Tetragonal Sc5CoAg4 from first principles

The starting structure is a calculated one from the Alexandria database (agm003643538).

r2SCAN: meta-GGA DFT (our DFT code), gave the structure
HSE06: hybrid DFT (our DFT code), at the r2SCAN geometry
PBEsol: plane-wave DFT (our DFT code), relaxed for itself
MACE-MPA-0: machine-learned potential, relaxed for itself

Computing times, on virtual CPUs of a shared AMD EPYC server
Method | k-points | One run
r2SCAN (our DFT code) | 10×10×2 | 39 s on 6 CPUs
r2SCAN (VASP) | 10×10×2 | not given
PBEsol (our DFT code) | 10×10×2 | 57 s on 2 CPUs
r2SCAN (our DFT code, second run) | 10×10×2 | 64 s on 1 CPU
HSE06 (our DFT code) | 10×10×2 | 78 s on 12 CPUs
MACE-MPA-0 | n/a | under 1 s on 1 CPU
PBEsol+DMFT (w2dynamics) | 10×10×2 | not given
One run is the wall time to compute the 10-atom cell from scratch, at fixed geometry with those k-points, plus any analysis of its bands, orbitals and charges, which differs between methods. DMFT's k-points and times are for primitive cells, which can have fewer atoms, and one run covers its bands and all the iterations of its loop.

r2SCAN tends to overstate a metal's moments. HSE06 tends to make a metal's bands too wide and its moments too large, so a GGA is often nearer to measurement. The density of states is a broadened average over interpolated bands, and can be 20% or more from the value at the Fermi level itself. Bulk Sc5CoAg4 was computed with parallel spins. At its relaxed geometry under PBEsol, the lower of two antiparallel starts ends within 15 meV per magnetic atom, so the true order is left open. That test may not hold for r2SCAN, which finds much larger moments.

Tetragonal, P4/mmm (No. 123), with a = 3.308 Å, c = 17.407 Å
Sc 1a (0, 0, 0), 2g (0, 0, 0.2062), 2g (0, 0, 0.4137)
Co 1d (1/2, 1/2, 1/2)
Ag 2h (1/2, 1/2, 0.1023), 2h (1/2, 1/2, 0.3094)

Property | r2SCAN | HSE06 | PBEsol | MACE-MPA-0
Formation energy (eV/atom) | −0.295 | n/a | −0.306 | −0.289
Spin moment per atom (μB) | 0.06 | 0.06 | 0.04 | n/a
Volume per atom (Å³) | 19.05 | n/a | 18.36 | 19.28
Bulk modulus (GPa) | n/a | n/a | 96 | 75
Density of states at E_F (states/eV per atom) | 0.70 | 0.55 | 0.86 | n/a
Shear modulus (GPa) | n/a | n/a | 34 | 34
Debye temperature from elasticity (K) | n/a | n/a | 291 | 290
Highest phonon at Γ (cm⁻¹) | n/a | n/a | 267 | 227

It has no band gap in r2SCAN. It has none in HSE06 either. Dynamical mean-field theory (PBEsol+DMFT in w2dynamics; U = 7.3 eV and J = 0.88 eV on Co d) describes the paramagnet at 600 K. Such results depend on U and J. The paramagnet is a Fermi liquid. It has a mass enhancement of 1.1 and no large unscreened d moment.

At 0 K, PBEsol finds no imaginary vibration at the zone centre.